Relaxed structures: SnGe3

The amount of Ga in SnGe3 was varied, by putting it in place of one Ge atom (next to 3 Ge and 1 Sn) in cells of 32 and 8 atoms. In each cell the atoms and the lattice relaxed.

SnGe3 (P63mc), relaxed in r2SCAN (VASP):
{"group": "P6_3mc", "cell": {"a": 4.171, "c": 13.7}, "sites": [["Ge", "2a", 0, 0, 0.0858], ["Ge", "2a", 0, 0, 0.4071], ["Ge", "2b", "1/3", "2/3", 0.8509], ["Sn", "2b", "1/3", "2/3", 0.6562]]}

SnGe3 (P63mc), relaxed in WC (SIESTA):
{"group": "P6_3mc", "cell": {"a": 4.2, "c": 13.785}, "sites": [["Ge", "2a", 0, 0, 0.0861], ["Ge", "2a", 0, 0, 0.4067], ["Ge", "2b", "1/3", "2/3", 0.8508], ["Sn", "2b", "1/3", "2/3", 0.6564]]}

Ga substituting for Ge (next to 3 Ge and 1 Sn) in SnGe3 (P63mc), 4.17% Ga, relaxed in r2SCAN (VASP):
{"group": "P3m1", "cell": {"a": 8.318, "c": 13.749}, "sites": [["Ga", "1a", 0, 0, 0.3521], ["Ge", "1b", "1/3", "2/3", 0.8509], ["Ge", "1c", "2/3", "1/3", 0.087], ["Ge", "1c", "2/3", "1/3", 0.405], ["Ge", "1c", "2/3", "1/3", 0.5838], ["Ge", "1c", "2/3", "1/3", 0.9083], ["Ge", "3d", 0.0044, 0.5022, 0.3526], ["Ge", "3d", 0.1645, 0.3289, 0.4059], ["Ge", "3d", 0.1653, 0.3307, 0.0848], ["Ge", "3d", 0.1669, 0.3338, 0.9071], ["Ge", "3d", 0.1678, 0.3355, 0.5839], ["Ge", "3d", 0.3336, 0.1668, 0.8503], ["Sn", "1a", 0, 0, 0.1602], ["Sn", "1b", "1/3", "2/3", 0.6581], ["Sn", "3d", 0.002, 0.501, 0.1578], ["Sn", "3d", 0.3327, 0.1664, 0.6559]]}

Ga substituting for Ge (next to 3 Ge and 1 Sn) in SnGe3 (P63mc), 4.17% Ga, relaxed in PBEsol (GPAW):
{"group": "P3m1", "cell": {"a": 8.308, "c": 13.728}, "sites": [["Ga", "1a", 0, 0, 0.3519], ["Ge", "1b", "1/3", "2/3", 0.851], ["Ge", "1c", "2/3", "1/3", 0.0873], ["Ge", "1c", "2/3", "1/3", 0.4045], ["Ge", "1c", "2/3", "1/3", 0.5838], ["Ge", "1c", "2/3", "1/3", 0.9081], ["Ge", "3d", 0.0045, 0.5022, 0.3526], ["Ge", "3d", 0.1646, 0.3291, 0.4055], ["Ge", "3d", 0.1653, 0.3306, 0.085], ["Ge", "3d", 0.1669, 0.3337, 0.9068], ["Ge", "3d", 0.1679, 0.3358, 0.5841], ["Ge", "3d", 0.3337, 0.1668, 0.8501], ["Sn", "1a", 0, 0, 0.1603], ["Sn", "1b", "1/3", "2/3", 0.6586], ["Sn", "3d", 0.0021, 0.501, 0.158], ["Sn", "3d", 0.3327, 0.1663, 0.656]]}

Ga substituting for Ge (next to 3 Ge and 1 Sn) in SnGe3 (P63mc), 4.17% Ga, relaxed in WC (SIESTA):
{"group": "P3m1", "cell": {"a": 8.375, "c": 13.828}, "sites": [["Ga", "1a", 0, 0, 0.3526], ["Ge", "1b", "1/3", "2/3", 0.8509], ["Ge", "1c", "2/3", "1/3", 0.0872], ["Ge", "1c", "2/3", "1/3", 0.4044], ["Ge", "1c", "2/3", "1/3", 0.5837], ["Ge", "1c", "2/3", "1/3", 0.908], ["Ge", "3d", 0.0043, 0.5021, 0.3526], ["Ge", "3d", 0.1641, 0.3282, 0.4053], ["Ge", "3d", 0.1652, 0.3303, 0.0853], ["Ge", "3d", 0.1668, 0.3336, 0.9068], ["Ge", "3d", 0.1678, 0.3356, 0.5839], ["Ge", "3d", 0.3337, 0.1668, 0.8501], ["Sn", "1a", 0, 0, 0.1611], ["Sn", "1b", "1/3", "2/3", 0.6582], ["Sn", "3d", 0.002, 0.501, 0.158], ["Sn", "3d", 0.3327, 0.1663, 0.6559]]}

Ga substituting for Ge (next to 3 Ge and 1 Sn) in SnGe3 (P63mc), 16.7% Ga, relaxed in r2SCAN (VASP):
8
Lattice="2.0733 -3.5911 0 -4.1467 0 0 0 0 -13.8554" pbc="T T T"
Ge 0 0 -12.564
Ge -2.073 -1.197 -11.775
Sn -2.073 -1.197 -9.103
Ge 0 0 -8.053
Ge 0 0 -5.63
Ga 0 -2.394 -4.909
Sn 0 -2.394 -2.23
Ge 0 0 -1.156

Ga substituting for Ge (next to 3 Ge and 1 Sn) in SnGe3 (P63mc), 16.7% Ga, relaxed in PBEsol (GPAW):
8
Lattice="2.0715 -3.588 0 -4.143 0 0 0 0 -13.8403" pbc="T T T"
Ge 0 0 -12.546
Ge -2.072 -1.196 -11.762
Sn -2.072 -1.196 -9.099
Ge 0 0 -8.046
Ge 0 0 -5.616
Ga 0 -2.392 -4.903
Sn 0 -2.392 -2.232
Ge 0 0 -1.158

Ga substituting for Ge (next to 3 Ge and 1 Sn) in SnGe3 (P63mc), 16.7% Ga, relaxed in WC (SIESTA):
8
Lattice="2.0866 -3.6141 0 -4.1732 0 0 0 0 -13.925" pbc="T T T"
Ge 0 0 -12.623
Ge -2.087 -1.205 -11.831
Sn -2.087 -1.205 -9.146
Ge 0 0 -8.083
Ge 0 0 -5.632
Ga 0 -2.409 -4.952
Sn 0 -2.409 -2.262
Ge 0 0 -1.171
